Crystal record: MgTi3Ir2NiIn2 (Amm2)

MgTi3Ir2NiIn2 was derived from MgZr3Ir2NiAl2 (Amm2) by replacing Al by Ga, then replacing Ga by In, then replacing Zr by Ti.

Structure relaxed by r2SCAN in our DFT code. Relaxed separately: the hybrid HSE06 (our DFT code), PBEsol (our DFT code) and the machine-learned potential SevenNet-0.

Computing times, on virtual CPUs of a shared AMD EPYC server
Method | k-points | One run
r2SCAN (our DFT code) | 9×5×5 | 82 s on 1 CPU
PBEsol (our DFT code) | 9×5×5 | 58 s on 1 CPU
mBEEF (VASP) | 9×5×5 | not given
r2SCAN+rVV10 (our DFT code) | 9×5×5 | 50 s on 1 CPU
HSE06 (our DFT code) | 9×5×5 | 1.8 min on 6 CPUs
HSE12s (our DFT code) | 9×5×5 | 1.7 min on 6 CPUs
SevenNet-0 | n/a | under 1 s on 1 CPU
One run is the wall time to compute the 9-atom cell from scratch, at fixed geometry with those k-points, plus any analysis of its bands, orbitals and charges, which differs between methods.

The properties listed below are for a state with no moment on Ni. HSE06 tends to make a metal's bands too wide and its moments too large, so a GGA is often nearer to measurement. The density of states is a broadened average over interpolated bands, and can be 20% or more from the value at the Fermi level itself.

data_MgTi3Ir2NiIn2
_symmetry_space_group_name_H-M 'Amm2'
_symmetry_Int_Tables_number 38
_cell_length_a 3.06
_cell_length_b 12.977
_cell_length_c 7.376
_cell_angle_alpha 90
_cell_angle_beta 90
_cell_angle_gamma 90
loop_
_atom_site_label
_atom_site_fract_x
_atom_site_fract_y
_atom_site_fract_z
Mg1 0 0 0.9819
In1 0 0.1341 0.3778
Ni1 0.5 0 0.2439
Ti1 0.5 0 0.6464
Ti2 0.5 0.1981 0.0423
Ir1 0 0.337 0.2535

Formation energy (eV/atom): r2SCAN gives −0.509, HSE06 gives −0.550, PBEsol gives −0.447, SevenNet-0 gives −0.476
Volume per atom (Å³): r2SCAN gives 16.27, HSE06 gives 16.15, PBEsol gives 15.98, SevenNet-0 gives 16.79
Bulk modulus (GPa): r2SCAN gives 150, PBEsol gives 153, SevenNet-0 gives 127
Density of states at E_F (states/eV per atom): r2SCAN gives 0.45, HSE06 gives 0.33, PBEsol gives 0.53
Shear modulus (GPa): r2SCAN gives 61, PBEsol gives 61, SevenNet-0 gives 20
Debye temperature from elasticity (K): r2SCAN gives 333, PBEsol gives 332, SevenNet-0 gives 194
Highest phonon at Γ (cm⁻¹): PBEsol gives 353, SevenNet-0 gives 290

It has no band gap in r2SCAN. It has none in HSE06 or HSE12s either.

At 0 K, PBEsol finds no imaginary vibration at the zone centre.